Relaxed structures: BaCaSb4

In BaCaSb4, one Sb atom in 16 (site 4 of 4) was replaced by Ge, Cd or Bi. All runs used one cell of 24 atoms, in which the atoms and the lattice relaxed.

BaCaSb4 (Pm), relaxed in PBE:
{"group": "Pm", "cell": {"a": 4.847, "b": 4.397, "c": 9.43, "beta": 102.96}, "sites": [["Ba", "1b", 0.4125, 0.5, 0.2819], ["Ca", "1a", 0.5819, 0, 0.7059], ["Sb", "1a", 0.1829, 0, 0.9579], ["Sb", "1a", 0.9755, 0, 0.4218], ["Sb", "1b", 0.0535, 0.5, 0.6385], ["Sb", "1b", 0.7936, 0.5, 0.994]]}

Ge substituting for Sb (site 4 of 4) in BaCaSb4 (Pm), 1 in 16, relaxed in PBE:
24
Lattice="-2.7392 0 -9.2547 9.5987 0 0.0122 4.7994 -8.7368 0.0061" pbc="T T T"
Sb 3.052 -6.553 -9.183
Sb 7.811 -6.553 -9.155
Sb 3.038 -2.175 -9.183
Sb 7.837 -2.193 -9.177
Sb 5.867 -4.36 -8.858
Sb 1.068 -0.008 -8.864
Sb 10.695 -8.733 -8.826
Sb 1.096 -4.372 -8.838
Ca 3.498 -8.684 -6.512
Ca 8.194 -8.684 -6.505
Ca 3.498 -4.421 -6.512
Ca 8.194 -4.421 -6.505
Ge 5.863 -6.553 -5.875
Sb 10.643 -6.553 -5.871
Sb 1.048 -2.196 -5.908
Sb 5.847 -2.172 -5.902
Sb 5.809 -8.67 -4.007
Sb 5.809 -4.435 -4.007
Sb 10.609 -4.368 -3.892
Sb 5.81 -0.001 -3.898
Ba 3.423 -6.553 -2.578
Ba 8.203 -6.553 -2.59
Ba 3.418 -2.184 -2.602
Ba 8.218 -2.184 -2.596

Cd substituting for Sb (site 4 of 4) in BaCaSb4 (Pm), 1 in 16, relaxed in PBE:
24
Lattice="-2.7106 0 -9.0671 9.6097 0 -0.0197 4.8049 -8.9609 -0.0099" pbc="T T T"
Sb 3.115 -2.28 -9.019
Sb 7.92 -2.2 -9.029
Sb 3.376 -6.721 -8.754
Sb 10.841 -8.911 -8.714
Sb 7.632 -6.721 -8.702
Sb 1.231 -4.531 -8.694
Sb 5.731 -4.346 -8.748
Sb 0.926 -0.134 -8.738
Ca 8.313 -4.333 -6.447
Ca 3.508 -0.147 -6.437
Ca 3.397 -4.335 -6.323
Ca -1.408 -0.146 -6.313
Cd 5.839 -6.721 -6.237
Sb 5.852 -2.258 -5.775
Sb 1.047 -2.222 -5.765
Sb 10.651 -6.721 -5.724
Sb 5.861 -8.773 -4.122
Sb 5.861 -4.668 -4.122
Sb 10.639 -8.951 -3.771
Sb 10.639 -4.491 -3.771
Ba 3.465 -2.266 -2.609
Ba 8.269 -2.214 -2.619
Ba 3.442 -6.721 -2.466
Ba 8.262 -6.721 -2.541

Bi substituting for Sb (site 4 of 4) in BaCaSb4 (Pm), 1 in 16, relaxed in PBE:
24
Lattice="-2.737 0 -9.1824 9.6947 0 -0.0175 4.8473 -8.8458 -0.0087" pbc="T T T"
Sb 7.949 -6.634 -9.152
Sb 3.089 -6.634 -9.133
Sb 3.098 -2.215 -9.125
Sb 7.945 -2.208 -9.134
Sb 10.828 -8.843 -8.832
Sb 1.133 -4.426 -8.814
Sb 5.985 -4.418 -8.807
Sb 1.138 -0.005 -8.798
Ca 3.485 -4.385 -6.489
Ca 8.408 -4.376 -6.508
Ca -1.363 -0.038 -6.481
Ca 3.561 -0.047 -6.499
Bi 5.953 -6.634 -5.973
Sb 10.784 -6.634 -5.877
Sb 1.093 -2.197 -5.839
Sb 5.94 -2.226 -5.848
Sb 10.697 -8.84 -3.891
Sb 5.845 -4.405 -3.875
Sb 10.697 -4.428 -3.891
Sb 0.998 -0.018 -3.866
Ba 3.444 -6.634 -2.608
Ba 8.281 -6.634 -2.61
Ba 3.438 -2.212 -2.587
Ba 8.285 -2.21 -2.596
